KRbGeI4 (Cmcm)

This crystal was built from Cs2GeI4 (I4/mmm) by replacing Cs by Rb, then replacing 50% of the Rb by K in an ordered pattern.

VASP relaxed the cell in HSE06, with PBE PAW potentials (K_sv, Ge_d, Rb_sv, I_GW), a 500 eV cutoff, Gaussian smearing of 0.02 eV, 25% exact exchange screened at 0.2 1/Å, and energies, forces and stresses corrected to twice the k-points along each axis by r2SCAN's change. That geometry also served for G0W0@r2SCAN (VASP).

Computing times, on virtual CPUs of a shared Intel Xeon server
Method | k-points | One run
HSE06 (VASP) | 2×2×2 | 7 min on 16 CPUs
r2SCAN (VASP) | 3×3×3 | 4.2 min on 6 CPUs
LMBJ (VASP) | 3×3×3 | 9.7 min on 2 CPUs
DD-r2SCANH (VASP) | 2×2×2 | 3.8 min on 16 CPUs
G0W0@r2SCAN (VASP) | 2×2×2 | 56 min on 16 CPUs
evGW0@r2SCAN (VASP) | 1×1×1 | 5.5 min on 8 CPUs
One run is the wall time to compute the 14-atom cell from scratch, at fixed geometry with those k-points, plus any analysis of its bands, orbitals and charges, which differs between methods. One run of DD-r2SCANH (VASP) leaves out the run for its permittivity. Semilocal runs correct the energies, forces and stresses of HSE06 (VASP) for a coarse k-mesh, and a single run's time leaves them out.

A machine-learned potential finds that this structure, once disturbed, distorts and gains at least 19 meV per atom. The G0W0@r2SCAN gap is rough, as its basis and k-mesh aren't fully converged. Spin-orbit coupling is left out of the properties listed below, though the crystal holds I. The formation energy's elemental references include the I2 molecule. The HSE06 k-mesh is coarse, which can put its gap about 0.05 eV off.

data_KRbGeI4
_symmetry_space_group_name_H-M 'Cmcm'
_symmetry_Int_Tables_number 63
_cell_length_a 8.293
_cell_length_b 18.253
_cell_length_c 8.296
_cell_angle_alpha 90
_cell_angle_beta 90
_cell_angle_gamma 90
loop_
_atom_site_label
_atom_site_fract_x
_atom_site_fract_y
_atom_site_fract_z
Ge1 0 0.2492 0.75
I1 0.25 0.25 0
I2 0 0.0828 0.75
I3 0 0.588 0.25
K1 0 0.1119 0.25
Rb1 0 0.3896 0.25

Property | Method and value
Band gap (eV) | HSE06 gives 1.44, G0W0@r2SCAN gives 1.68
Formation energy (eV/atom) | HSE06 gives −1.110
Volume per atom (Å³) | HSE06 gives 44.85

In HSE06 the gap is direct in this ordered cell; the valence edge is mainly I p and Ge s; the conduction edge is mainly Ge p. The self-consistent evGW0@r2SCAN in the program VASP gives a band gap of 1.32 eV. PBEsol in the program GPAW disagrees on the band gap, giving 0.83 eV. Local-orbital PBEsol+D3 in the program SIESTA disagrees on the band gap, giving 0.96 eV.

At 0 K, the machine-learned potential PET-MAD-S 1.6+D3(BJ) finds it unstable, with imaginary vibration at the zone centre (down to 32i cm⁻¹).